Relaxed structures from a DFT study of Au on Al's site in AlN (P63mc)

They can include metastable forms and reference structures, such as a clean host or a free molecule. Learned potentials proposed many of the starting structures, and made any amorphous part.

A periodic cell (Al31AuN32, atomic moments summing to 1.5 μB), relaxed in r2SCAN:
64
Lattice="7.7677 2.6908 -4.9791 -1.5535 8.0724 -4.9791 7.7677 2.6908 4.9791" pbc="T T T"
N 4.658 9.876 -8.054
N 7.772 9.856 -8.046
Al 3.11 8.969 -7.459
Al 6.208 8.976 -7.459
N 4.649 6.287 -5.563
N 7.717 6.531 -5.634
N 3.155 8.969 -5.565
N 6.199 9.006 -5.568
N 9.335 8.985 -5.569
N 10.872 11.647 -5.567
Al 4.605 4.508 -4.959
Au 7.869 4.469 -5.018
Al 3.096 7.178 -4.98
Al 6.161 7.226 -4.959
Al 9.329 7.2 -4.966
Al 4.666 9.88 -4.966
Al 7.769 9.855 -4.981
Al 10.873 9.869 -4.966
Al 12.423 12.535 -4.963
N 1.555 4.485 -3.076
N 4.646 4.49 -3.064
N 10.881 4.481 -3.069
N 3.103 7.178 -3.081
N 6.199 7.185 -3.063
N 9.311 7.169 -3.075
N 12.404 7.188 -3.086
N 7.767 9.841 -3.095
N 4.66 9.865 -3.076
N 10.867 9.869 -3.069
N 13.955 9.879 -3.091
N 7.763 4.484 -2.833
Al 3.096 3.58 -2.482
Al 6.173 3.576 -2.45
Al 9.352 3.565 -2.454
Al 1.561 6.274 -2.483
Al 4.651 6.282 -2.482
Al 7.755 6.316 -2.451
Al 10.865 6.275 -2.482
Al 3.113 8.965 -2.483
Al 6.213 8.98 -2.481
Al 9.32 8.963 -2.48
Al 12.418 8.974 -2.482
N 1.83 0.719 -0.671
N 13.774 6.199 -0.651
N 3.096 3.58 -0.583
N 6.192 3.597 -0.554
N 9.33 3.582 -0.559
N 4.649 6.282 -0.589
N 7.752 6.29 -0.555
N 10.851 6.268 -0.589
N 9.346 8.918 -0.587
N 6.216 8.973 -0.584
Al 3.165 1.785 0.013
Al 4.639 4.497 0.005
Al 7.765 4.486 0.003
Al 10.885 4.485 0.001
Al 6.191 7.181 0.002
Al 9.32 7.157 0.012
Al 7.803 9.805 0.015
N 7.772 4.484 1.926
N 10.892 4.492 1.889
Al 6.188 3.59 2.456
Al 9.358 3.56 2.458
Al 7.749 6.306 2.46

A periodic cell (Al31AuN32, charge +2, atomic moments summing to 1.5 μB), relaxed in r2SCAN:
64
Lattice="7.7677 2.6908 -4.9791 -1.5535 8.0724 -4.9791 7.7677 2.6908 4.9791" pbc="T T T"
N 4.66 9.863 -8.047
N 7.769 9.86 -8.045
Al 3.108 8.958 -7.462
Al 6.213 8.972 -7.458
N 4.663 6.276 -5.563
N 7.769 6.509 -5.606
N 3.129 8.964 -5.568
N 6.21 8.991 -5.566
N 9.327 8.989 -5.57
N 10.86 11.644 -5.57
Au 7.76 4.489 -5.044
Al 3.104 7.176 -4.973
Al 4.665 9.868 -4.979
Al 7.768 9.859 -4.979
Al 10.876 9.865 -4.964
Al 4.579 4.513 -4.944
Al 6.148 7.231 -4.943
Al 9.386 7.23 -4.944
Al 12.413 12.473 -4.945
N 1.558 4.488 -3.082
N 4.652 4.489 -3.064
N 10.881 4.486 -3.066
N 3.108 7.174 -3.08
N 6.205 7.18 -3.064
N 9.323 7.177 -3.067
N 12.415 7.18 -3.082
N 4.659 9.86 -3.083
N 7.769 9.855 -3.08
N 10.874 9.866 -3.072
N 13.97 9.875 -3.081
N 7.765 4.486 -2.981
Al 3.1 3.585 -2.483
Al 6.15 3.554 -2.459
Al 9.382 3.552 -2.456
Al 1.567 6.279 -2.486
Al 4.65 6.284 -2.475
Al 10.872 6.278 -2.478
Al 7.764 6.35 -2.459
Al 3.113 8.956 -2.486
Al 6.212 8.976 -2.484
Al 9.331 8.973 -2.483
Al 12.423 8.972 -2.486
N 1.747 0.784 -0.627
N 3.108 3.587 -0.584
N 6.216 3.597 -0.571
N 9.313 3.591 -0.569
N 13.782 6.161 -0.628
N 4.654 6.282 -0.582
N 7.76 6.271 -0.57
N 10.853 6.27 -0.586
N 6.214 8.967 -0.584
N 9.335 8.951 -0.589
Al 3.187 1.822 0.034
Al 4.654 4.501 -0.001
Al 7.766 4.485 0.027
Al 10.88 4.486 0.001
Al 6.196 7.172 -0.001
Al 9.321 7.169 0.001
Al 7.783 9.782 0.034
N 10.884 4.488 1.899
N 7.764 4.486 1.989
Al 6.17 3.566 2.435
Al 9.36 3.565 2.432
Al 7.764 6.326 2.435

A periodic cell (Al31AuN32, charge +4), relaxed in r2SCAN:
64
Lattice="7.7677 2.6908 -4.9791 -1.5535 8.0724 -4.9791 7.7677 2.6908 4.9791" pbc="T T T"
N 7.768 9.863 -8.056
N 4.659 9.86 -8.048
Al 6.217 8.971 -7.466
N 4.667 6.274 -5.571
N 7.784 6.442 -5.628
N 3.111 8.958 -5.578
N 6.219 8.979 -5.572
N 9.319 8.981 -5.582
N 10.863 11.656 -5.582
Au 7.745 4.499 -5.05
Al 3.106 7.175 -4.974
Al 4.661 9.858 -4.99
Al 7.766 9.861 -4.982
Al 10.889 9.858 -4.967
Al 4.577 4.524 -4.941
Al 6.138 7.227 -4.941
Al 9.417 7.227 -4.936
Al 12.431 12.448 -4.936
N 1.564 4.491 -3.093
N 4.657 4.487 -3.074
N 10.878 4.487 -3.077
N 3.111 7.174 -3.082
N 6.21 7.178 -3.073
N 9.326 7.18 -3.069
N 12.417 7.181 -3.084
N 4.661 9.855 -3.092
N 7.766 9.857 -3.081
N 10.876 9.866 -3.087
N 13.972 9.874 -3.084
N 7.764 4.487 -2.998
Al 6.134 3.543 -2.456
Al 9.397 3.544 -2.457
Al 3.103 3.589 -2.491
Al 1.567 6.281 -2.505
Al 4.655 6.281 -2.483
Al 10.875 6.276 -2.487
Al 7.767 6.37 -2.456
Al 3.112 8.957 -2.504
Al 6.211 8.973 -2.49
Al 9.333 8.983 -2.494
Al 12.422 8.973 -2.496
Al 10.868 11.643 -2.494
N 1.668 0.83 -0.65
N 3.115 3.588 -0.592
N 6.218 3.588 -0.579
N 9.321 3.588 -0.579
N 13.85 6.183 -0.648
N 4.661 6.278 -0.587
N 7.769 6.274 -0.579
N 10.868 6.269 -0.594
N 6.218 8.962 -0.592
N 9.333 8.97 -0.6
Al 3.191 1.838 0.033
Al 4.661 4.498 -0.011
Al 7.769 4.483 0.002
Al 10.878 4.489 -0.002
Al 6.202 7.168 -0.011
Al 9.329 7.178 -0.011
Al 7.771 9.771 0.034
N 7.762 4.488 1.937
N 10.882 4.491 1.898
Al 6.184 3.569 2.377
Al 9.342 3.576 2.38
Al 7.77 6.315 2.376

A periodic cell (Al31AuN32, charge -2), relaxed in r2SCAN:
64
Lattice="7.7677 2.6908 -4.9791 -1.5535 8.0724 -4.9791 7.7677 2.6908 4.9791" pbc="T T T"
N 4.653 9.87 -8.041
N 7.779 9.856 -8.036
Al 6.211 8.975 -7.45
Al 3.104 8.973 -7.444
N 7.752 6.572 -5.698
N 4.649 6.283 -5.554
N 3.139 8.967 -5.552
N 6.197 9.006 -5.561
N 9.355 8.978 -5.555
N 10.883 11.626 -5.554
Al 0.01 7.178 -4.972
Al 3.098 7.179 -4.971
Al 6.213 7.189 -4.976
Al 9.302 7.167 -4.972
Al 7.782 9.839 -4.968
Al 4.657 9.867 -4.953
Al 10.877 9.864 -4.959
Al 12.424 12.577 -4.971
Au 7.804 4.504 -4.748
N 1.574 4.489 -3.083
N 4.652 4.483 -3.063
N 10.889 4.477 -3.055
N 3.109 7.172 -3.07
N 6.21 7.183 -3.063
N 9.312 7.179 -3.062
N 12.395 7.197 -3.083
N 4.665 9.847 -3.078
N 7.765 9.834 -3.089
N 10.867 9.87 -3.058
N 13.944 9.883 -3.087
Al 3.101 3.582 -2.477
N 7.766 4.477 -2.541
Al 1.561 6.264 -2.467
Al 4.666 6.275 -2.485
Al 10.866 6.276 -2.471
Al 3.122 8.966 -2.467
Al 6.214 8.976 -2.476
Al 9.316 8.969 -2.466
Al 12.422 8.972 -2.47
Al 6.188 3.576 -2.428
Al 9.345 3.571 -2.428
Al 7.763 6.297 -2.432
N 1.81 0.745 -0.719
N 13.737 6.151 -0.705
N 3.098 3.585 -0.581
N 4.657 6.279 -0.588
N 10.836 6.272 -0.583
N 9.338 8.94 -0.574
N 6.211 8.978 -0.58
N 6.15 3.568 -0.521
N 9.378 3.553 -0.522
N 7.751 6.34 -0.524
Al 7.764 4.484 -0.099
Al 3.105 1.782 0.009
Al 4.631 4.489 0.019
Al 10.904 4.484 0.012
Al 6.194 7.197 0.016
Al 9.319 7.176 0.021
Al 12.419 7.166 0.004
N 7.764 4.486 1.852
N 10.9 4.5 1.892
Al 6.206 3.591 2.472
Al 9.326 3.582 2.457
Al 7.76 6.285 2.461

A periodic cell (Al31AuN32, charge -4), relaxed in r2SCAN:
64
Lattice="7.7677 2.6908 -4.9791 -1.5535 8.0724 -4.9791 7.7677 2.6908 4.9791" pbc="T T T"
N 4.643 9.835 -8.024
N 7.778 9.882 -8.042
Al 6.215 8.982 -7.465
N 7.79 6.459 -5.659
N 4.641 6.27 -5.57
N 3.126 8.952 -5.579
N 6.239 8.96 -5.587
N 9.351 8.931 -5.542
N 10.877 11.535 -5.463
Al 6.239 7.127 -4.988
Al 9.325 7.133 -4.95
Al -0.039 7.241 -4.981
Al 4.675 9.842 -5.049
Al 7.8 9.818 -4.953
Al 12.425 12.719 -4.998
Au 7.384 4.272 -4.923
Al 3.102 7.187 -4.948
Al 10.874 9.811 -4.937
N 12.393 7.279 -3.216
N 4.736 9.796 -3.208
N 10.907 4.487 -3.063
N 3.115 7.229 -3.05
N 6.242 7.16 -3.079
N 7.788 9.825 -3.07
N 13.948 9.892 -3.081
N 1.542 4.522 -3.044
N 4.612 4.498 -3.046
N 9.369 7.159 -3.041
N 10.857 9.85 -3.042
Al 6.272 3.626 -2.616
Al 3.083 3.592 -2.493
Al 1.573 6.3 -2.456
Al 4.659 6.292 -2.507
Al 6.225 8.961 -2.505
Al 12.421 8.977 -2.485
Al 10.865 11.653 -2.487
Al 9.397 3.587 -2.391
Al 7.81 6.322 -2.393
Al 11.039 6.254 -2.351
Al 9.33 8.944 -2.439
Al 3.184 9.119 -2.356
N 7.859 4.526 -2.323
N 13.047 5.766 -1.2
N 1.741 0.834 -0.691
N 6.141 3.541 -0.586
N 3.097 3.571 -0.602
N 4.658 6.29 -0.622
N 6.186 9.001 -0.611
N 9.437 3.509 -0.488
N 10.722 6.304 -0.484
N 7.715 6.419 -0.495
N 9.31 8.989 -0.547
Al 7.778 4.493 -0.277
Al 4.644 4.489 -0.077
Al 3.123 1.785 0.007
Al 10.931 4.494 0.03
Al 12.532 7.109 -0.012
Al 6.158 7.231 0.015
Al 9.265 7.227 0.068
N 7.766 4.488 1.795
N 10.891 4.501 1.911
Al 6.17 3.568 2.287
Al 9.313 3.594 2.456
Al 7.755 6.268 2.469

A periodic cell (Al31AuN32, charge -3, atomic moments summing to 0.6 μB), relaxed in r2SCAN:
64
Lattice="7.7677 2.6908 -4.9791 -1.5535 8.0724 -4.9791 7.7677 2.6908 4.9791" pbc="T T T"
N 7.777 9.843 -8.044
N 4.641 9.858 -8.048
Al 6.203 8.97 -7.457
Al 3.09 8.97 -7.449
N 7.743 6.587 -5.754
N 4.635 6.282 -5.569
N 3.122 8.954 -5.56
N 6.187 8.995 -5.572
N 9.358 8.955 -5.561
N 10.896 11.618 -5.558
Al 9.281 7.137 -4.982
Al -0.012 7.198 -4.984
Al 3.086 7.176 -4.978
Al 6.214 7.163 -4.989
Al 7.784 9.818 -4.982
Al 4.641 9.855 -4.974
Al 10.869 9.858 -4.968
Al 12.434 12.6 -4.98
Au 7.737 4.465 -4.769
N 1.575 4.488 -3.099
N 4.638 4.481 -3.072
N 10.891 4.471 -3.065
N 3.102 7.17 -3.077
N 6.199 7.178 -3.074
N 9.309 7.177 -3.071
N 12.372 7.205 -3.11
N 4.663 9.828 -3.105
N 7.755 9.818 -3.106
N 10.85 9.867 -3.068
N 13.921 9.883 -3.105
Al 3.092 3.579 -2.488
Al 6.214 3.589 -2.474
Al 1.556 6.253 -2.47
Al 4.659 6.269 -2.496
Al 7.758 6.274 -2.457
Al 10.86 6.271 -2.478
Al 3.123 8.967 -2.468
Al 6.206 8.97 -2.49
Al 9.3 8.965 -2.47
Al 12.406 8.97 -2.485
Al 9.331 3.572 -2.447
N 7.779 4.477 -2.236
N 1.822 0.736 -0.777
N 13.668 6.12 -0.791
N 3.077 3.575 -0.596
N 4.647 6.275 -0.603
N 10.824 6.274 -0.591
N 9.33 8.948 -0.581
N 6.2 8.984 -0.597
N 6.091 3.536 -0.524
N 9.434 3.512 -0.51
N 7.739 6.4 -0.516
Al 7.76 4.48 -0.237
Al 3.081 1.776 -0.004
Al 4.609 4.481 -0.003
Al 10.915 4.48 -0.002
Al 6.179 7.207 0.001
Al 9.31 7.185 0.01
Al 12.426 7.165 -0.008
N 7.756 4.48 1.79
N 10.903 4.505 1.874
Al 6.194 3.586 2.403
Al 9.317 3.58 2.406
Al 7.75 6.277 2.411

A periodic cell (Al31AuN32, charge -1, atomic moments summing to 0.8 μB), relaxed in r2SCAN:
64
Lattice="7.7677 2.6908 -4.9791 -1.5535 8.0724 -4.9791 7.7677 2.6908 4.9791" pbc="T T T"
N 4.656 9.869 -8.055
N 7.774 9.857 -8.044
Al 3.109 8.972 -7.456
Al 6.208 8.976 -7.458
N 4.65 6.282 -5.563
N 7.744 6.586 -5.647
N 3.151 8.973 -5.564
N 6.194 9.012 -5.57
N 9.348 8.992 -5.565
N 10.868 11.624 -5.565
Au 7.839 4.487 -4.969
Al 3.096 7.179 -4.982
Al 6.184 7.216 -4.971
Al 9.322 7.195 -4.973
Al 7.773 9.849 -4.982
Al 4.664 9.882 -4.97
Al 10.875 9.865 -4.965
Al 12.411 12.548 -4.978
N 1.561 4.486 -3.083
N 4.65 4.488 -3.07
N 10.885 4.482 -3.065
N 3.105 7.175 -3.083
N 6.203 7.183 -3.068
N 9.317 7.177 -3.073
N 12.403 7.19 -3.092
N 7.767 9.841 -3.095
N 4.662 9.856 -3.086
N 10.869 9.869 -3.064
N 13.955 9.879 -3.092
N 7.772 4.487 -2.797
Al -0.012 3.618 -2.495
Al 3.1 3.583 -2.485
Al 6.186 3.576 -2.463
Al 9.351 3.57 -2.451
Al 1.562 6.271 -2.477
Al 4.656 6.279 -2.489
Al 7.763 6.311 -2.458
Al 10.867 6.277 -2.478
Al 3.117 8.964 -2.478
Al 6.212 8.977 -2.485
Al 9.32 8.965 -2.477
Al 12.422 8.971 -2.479
N 1.843 0.718 -0.68
N 13.721 6.144 -0.672
N 3.105 3.587 -0.588
N 6.191 3.596 -0.56
N 9.335 3.577 -0.552
N 4.653 6.28 -0.592
N 7.749 6.294 -0.556
N 10.831 6.269 -0.589
N 9.341 8.923 -0.584
N 6.212 8.967 -0.587
Al 3.141 1.791 0.01
Al 4.644 4.495 0.003
Al 7.765 4.486 0
Al 10.891 4.484 -0.002
Al 6.194 7.182 0.002
Al 9.313 7.161 0.011
Al 12.39 7.172 0.003
Al 7.788 9.825 0.011
N 7.766 4.485 1.924
N 10.893 4.494 1.886
Al 6.183 3.579 2.489
Al 9.351 3.566 2.47

A periodic cell (Al31AuN32, charge +1, atomic moments summing to 2.3 μB), relaxed in r2SCAN:
64
Lattice="7.7677 2.6908 -4.9791 -1.5535 8.0724 -4.9791 7.7677 2.6908 4.9791" pbc="T T T"
N 4.659 9.871 -8.051
N 7.77 9.866 -8.049
Al 3.108 8.962 -7.465
Al 6.212 8.974 -7.461
N 4.663 6.277 -5.562
N 7.767 6.498 -5.644
N 3.127 8.963 -5.569
N 6.21 8.99 -5.569
N 9.328 8.986 -5.571
N 10.863 11.645 -5.57
Al 4.599 4.502 -4.957
Au 7.764 4.486 -4.963
Al 3.106 7.176 -4.976
Al 6.168 7.219 -4.957
Al 9.365 7.216 -4.957
Al 4.662 9.864 -4.972
Al 7.769 9.857 -4.973
Al 10.875 9.865 -4.97
Al 12.415 12.498 -4.957
N 1.564 4.493 -3.084
N 4.657 4.485 -3.069
N 10.875 4.482 -3.07
N 3.11 7.174 -3.082
N 6.212 7.177 -3.069
N 9.316 7.174 -3.071
N 12.408 7.184 -3.084
N 7.768 9.849 -3.083
N 4.659 9.852 -3.084
N 10.874 9.866 -3.075
N 13.964 9.879 -3.084
N 7.766 4.485 -2.83
Al 3.101 3.585 -2.484
Al 1.564 6.279 -2.487
Al 4.657 6.28 -2.481
Al 10.87 6.277 -2.481
Al 3.112 8.959 -2.487
Al 6.213 8.974 -2.485
Al 9.327 8.971 -2.486
Al 12.424 8.971 -2.485
Al 6.165 3.562 -2.436
Al 9.368 3.56 -2.434
Al 7.764 6.332 -2.435
N 1.74 0.788 -0.664
N 13.791 6.169 -0.664
N 3.105 3.587 -0.584
N 6.198 3.586 -0.552
N 9.327 3.583 -0.55
N 4.655 6.281 -0.588
N 7.761 6.291 -0.551
N 10.853 6.27 -0.589
N 6.213 8.97 -0.585
N 9.336 8.955 -0.591
Al 3.168 1.811 0.022
Al 4.649 4.498 0.006
Al 7.763 4.486 0.004
Al 10.883 4.487 0.006
Al 6.196 7.177 0.005
Al 9.323 7.175 0.007
Al 7.782 9.804 0.021
N 7.765 4.486 1.923
N 10.889 4.492 1.896
Al 6.188 3.576 2.424
Al 9.342 3.575 2.423
Al 7.764 6.306 2.424

A periodic cell (Al31AuN32, charge +3, atomic moments summing to 0.8 μB), relaxed in r2SCAN:
64
Lattice="7.7677 2.6908 -4.9791 -1.5535 8.0724 -4.9791 7.7677 2.6908 4.9791" pbc="T T T"
N 4.66 9.868 -8.045
N 7.769 9.858 -8.043
Al 6.213 8.972 -7.458
N 4.654 6.281 -5.565
N 7.74 6.456 -5.61
N 3.128 8.964 -5.567
N 6.214 8.981 -5.564
N 9.316 8.979 -5.572
N 10.863 11.658 -5.572
Au 7.783 4.474 -5.066
Al 3.1 7.178 -4.969
Al 4.666 9.867 -4.977
Al 7.764 9.86 -4.975
Al 10.881 9.862 -4.957
Al 4.57 4.532 -4.932
Al 6.127 7.228 -4.932
Al 9.392 7.218 -4.934
Al 12.425 12.474 -4.934
N 1.555 4.485 -3.078
N 4.651 4.491 -3.06
N 10.883 4.487 -3.064
N 3.106 7.176 -3.076
N 6.204 7.18 -3.06
N 9.319 7.174 -3.066
N 12.411 7.184 -3.082
N 4.661 9.864 -3.078
N 7.768 9.853 -3.076
N 10.872 9.868 -3.074
N 13.966 9.876 -3.081
N 7.775 4.48 -2.996
Al 9.393 3.546 -2.453
Al 3.099 3.584 -2.48
Al 6.143 3.554 -2.453
Al 1.566 6.277 -2.491
Al 4.647 6.286 -2.471
Al 10.872 6.278 -2.479
Al 7.761 6.356 -2.453
Al 3.114 8.959 -2.491
Al 6.213 8.977 -2.48
Al 9.332 8.974 -2.483
Al 12.418 8.974 -2.487
Al 10.875 11.648 -2.483
N 1.735 0.793 -0.625
N 3.105 3.584 -0.582
N 6.215 3.595 -0.57
N 9.316 3.59 -0.57
N 13.812 6.213 -0.631
N 4.651 6.284 -0.581
N 7.761 6.272 -0.569
N 10.863 6.271 -0.585
N 6.216 8.972 -0.582
N 9.335 8.953 -0.588
Al 3.204 1.827 0.045
Al 4.653 4.505 -0.002
Al 7.767 4.484 0.019
Al 10.878 4.49 0.005
Al 6.192 7.171 -0.002
Al 9.323 7.17 0.002
Al 7.787 9.765 0.045
N 10.886 4.49 1.902
N 7.77 4.483 1.972
Al 6.173 3.579 2.407
Al 9.361 3.564 2.412
Al 7.755 6.318 2.407

A periodic cell (Al31AuN32, charge -1, atomic moments summing to 0.8 μB), relaxed in r2SCAN:
64
Lattice="7.7677 2.6908 -4.9791 -1.5535 8.0724 -4.9791 7.7677 2.6908 4.9791" pbc="T T T"
N 7.783 9.84 -8.044
N 4.656 9.855 -8.044
Al 6.215 8.963 -7.455
Al 3.106 8.952 -7.45
N 7.752 6.514 -5.723
N 4.651 6.27 -5.559
N 3.15 8.95 -5.556
N 6.209 8.979 -5.56
N 9.344 8.962 -5.563
N 10.884 11.628 -5.56
Al 4.63 4.478 -4.963
Al 0.026 7.157 -4.974
Al 3.1 7.165 -4.974
Al 6.202 7.175 -4.976
Al 9.322 7.162 -4.982
Al 4.666 9.848 -4.95
Al 7.78 9.832 -4.963
Al 10.879 9.852 -4.964
Al 12.43 12.545 -4.963
Au 7.752 4.561 -4.789
N 1.577 4.473 -3.091
N 4.656 4.466 -3.059
N 10.886 4.459 -3.061
N 9.304 7.145 -3.075
N 3.112 7.159 -3.073
N 6.215 7.162 -3.066
N 12.401 7.176 -3.08
N 4.667 9.84 -3.067
N 7.77 9.828 -3.082
N 10.867 9.85 -3.065
N 13.948 9.871 -3.094
N 7.767 4.424 -2.633
Al 3.103 3.566 -2.477
Al 1.565 6.25 -2.48
Al 4.663 6.259 -2.483
Al 10.868 6.255 -2.48
Al 9.316 8.945 -2.478
Al 3.121 8.95 -2.474
Al 6.221 8.961 -2.476
Al 12.423 8.957 -2.478
Al 6.178 3.549 -2.409
Al 9.358 3.541 -2.42
Al 7.756 6.269 -2.426
N 1.783 0.765 -0.681
N 13.773 6.178 -0.673
N 3.103 3.566 -0.579
N 4.658 6.267 -0.589
N 10.851 6.256 -0.59
N 9.343 8.923 -0.586
N 6.22 8.968 -0.58
N 9.37 3.545 -0.525
N 6.164 3.556 -0.515
N 7.756 6.299 -0.53
Al 7.769 4.457 -0.056
Al 3.135 1.763 0.008
Al 4.636 4.479 0.018
Al 10.898 4.47 0.015
Al 6.195 7.18 0.008
Al 9.326 7.156 0.012
N 7.773 4.466 1.869
N 10.9 4.484 1.894
Al 7.761 6.275 2.416
Al 6.209 3.584 2.46
Al 9.338 3.57 2.474

A periodic cell (Al77AuN78, atomic moments summing to 1.5 μB), relaxed in r2SCAN:
156
Lattice="10.8748 2.6908 4.9791 6.2141 5.3816 -9.9581 -1.5535 8.0724 9.9581" pbc="T T T"
Al 7.799 6.259 -7.431
N 10.877 6.279 -5.555
N 4.645 6.274 -5.538
N 7.777 6.275 -5.535
Al 4.656 4.481 -4.962
Al 7.765 4.484 -4.96
Al 6.211 7.179 -4.981
Al 9.327 7.178 -4.963
Al 12.428 7.182 -4.971
N 4.658 4.483 -3.066
N 7.765 4.484 -3.064
N 6.21 7.177 -3.078
N 9.323 7.175 -3.066
N 12.428 7.179 -3.069
N 15.536 7.178 -3.068
N 7.77 9.86 -3.072
N 10.868 9.87 -3.071
N 13.972 9.873 -3.064
Al 3.104 3.584 -2.485
Al 6.21 3.586 -2.48
Al 4.66 6.279 -2.485
Al 7.762 6.282 -2.49
Al 10.876 6.279 -2.481
Al 13.98 6.279 -2.485
Al 6.214 8.968 -2.484
Al 9.321 8.968 -2.479
Al 12.418 8.973 -2.479
Al 15.502 8.958 -2.453
N 3.102 3.579 -0.581
N 6.213 3.587 -0.583
N 4.658 6.278 -0.584
N 7.761 6.28 -0.594
N 10.877 6.273 -0.579
N 13.982 6.279 -0.59
N 6.214 8.963 -0.583
N 9.331 8.955 -0.585
N 12.426 8.969 -0.582
N 7.803 11.604 -0.579
N 4.67 11.658 -0.582
N 10.884 11.652 -0.578
N 13.981 11.661 -0.573
Al 3.171 1.781 0.017
Al 1.564 4.51 0.015
Al 4.658 4.485 0.005
Al 7.76 4.492 -0.005
Al 10.881 4.482 0.009
Al 3.112 7.184 0.007
Al 6.21 7.173 0.005
Al 9.316 7.169 -0.006
Al 12.432 7.177 0
Al 7.78 9.836 0.011
Al 4.664 9.863 0.007
Al 10.873 9.86 0.012
Al 13.972 9.869 0.019
Al 6.258 12.494 0.02
Al 9.329 12.549 0.008
Al 12.428 12.557 0.013
N 3.117 1.791 1.916
N 1.549 4.487 1.909
N 4.651 4.488 1.905
N 7.753 4.497 1.887
N 10.886 4.481 1.926
N 3.106 7.18 1.904
N 6.204 7.178 1.905
N 9.302 7.181 1.883
N 12.434 7.18 1.895
N 4.659 9.872 1.907
N 7.763 9.862 1.91
N 10.87 9.862 1.912
N 13.979 9.869 1.914
N 6.221 12.548 1.917
N 9.323 12.556 1.911
N 12.426 12.556 1.912
N 15.532 12.556 1.915
N -0.002 1.799 2.135
Al 3.102 3.586 2.5
Al 6.207 3.595 2.498
Al 9.299 3.586 2.454
Al 1.555 6.284 2.493
Al 4.654 6.281 2.498
Al 7.758 6.285 2.49
Al 10.862 6.306 2.463
Al 3.108 8.972 2.494
Al 6.209 8.97 2.498
Al 9.313 8.968 2.503
Al 12.427 8.97 2.5
Al 4.663 11.663 2.504
Al 7.774 11.654 2.504
Al 10.873 11.657 2.5
Al 13.98 11.662 2.502
Al 9.332 14.349 2.504
Al 12.433 14.35 2.503
N 9.12 3.507 4.328
N 10.825 6.528 4.328
N -0.006 3.605 4.419
N 3.098 3.587 4.399
N 6.182 3.596 4.397
N 1.557 6.278 4.39
N 4.649 6.284 4.398
N 7.744 6.294 4.393
N 3.108 8.971 4.391
N 6.205 8.977 4.398
N 9.291 9.008 4.4
N 12.436 8.991 4.398
N 4.657 11.664 4.403
N 7.762 11.672 4.402
N 10.872 11.661 4.4
N 13.984 11.665 4.4
N 12.423 14.339 4.402
Au 10.981 4.469 4.934
Al 1.553 4.489 4.993
Al 4.641 4.492 4.989
Al 7.716 4.513 5.001
Al 3.1 7.181 4.989
Al 6.195 7.186 4.989
Al 9.266 7.224 5
Al 1.559 9.869 4.974
Al 4.655 9.87 4.987
Al 7.749 9.886 4.992
Al 10.867 9.867 4.984
Al 12.425 12.549 4.989
Al 9.32 12.559 4.99
Al 13.984 15.222 4.997
N 0.005 7.149 6.86
N 3.105 7.176 6.889
N 6.209 7.179 6.889
N 9.306 7.185 6.894
N 1.572 9.873 6.864
N 4.663 9.869 6.883
N 7.761 9.875 6.891
N 10.872 9.866 6.886
N 9.32 12.558 6.891
N 12.426 12.557 6.889
Al 0.043 8.938 7.444
Al 1.558 6.268 7.485
Al 4.658 6.279 7.483
Al 7.76 6.284 7.488
Al 10.864 6.319 7.504
Al 3.116 8.97 7.483
Al 6.212 8.973 7.479
Al 9.314 8.979 7.476
Al 7.766 11.665 7.482
Al 10.874 11.659 7.475
N 0.277 8.791 9.289
N 3.167 8.965 9.38
N 6.229 8.967 9.376
N 9.321 8.97 9.37
N 7.77 11.663 9.384
N 10.876 11.657 9.377
Al 9.314 7.182 9.977
Al 4.689 9.87 9.974
Al 7.774 9.864 9.96
Al 10.877 9.856 9.953
N 4.669 9.871 11.874
N 7.771 9.859 11.854
Al 9.326 8.969 12.453
